Relaxed structures: SnGeO4

In SnGeO4, a fraction x of the Ge atoms was replaced by Si. Every composition used one cell of 12 atoms with 2 of these sites, and the atoms and the lattice relaxed.

Sn2SiGeO8 (Immm), relaxed in LDA (VASP):
{"group": "Immm", "cell": {"a": 5.985, "b": 6.317, "c": 6.436}, "sites": [["Ge", "2b", 0, 0.5, 0.5], ["O", "4g", 0, 0.284, 0], ["O", "4h", 0, 0.2115, 0.5], ["O", "8m", 0.2373, 0, 0.1799], ["Si", "2a", 0, 0, 0], ["Sn", "4f", 0.2492, 0.5, 0]]}
